Relaxed structures: Y2PdInSn4

In Y2PdInSn4, every Sn atom was replaced by Si, Ge or Pb. Each began in the structure of Y2PdInSn4, and the atoms and the lattice relaxed within its symmetry.

Y2PdInGe4 (P4/mmm), held on the lattice of Y2PdInSn4, relaxed in PBEsol (GPAW):
{"group": "P4/mmm", "cell": {"a": 4.594, "c": 8.639}, "sites": [["Ge", "4i", 0, 0.5, 0.232], ["In", "1d", 0.5, 0.5, 0.5], ["Pd", "1c", 0.5, 0.5, 0], ["Y", "1a", 0, 0, 0], ["Y", "1b", 0, 0, 0.5]]}
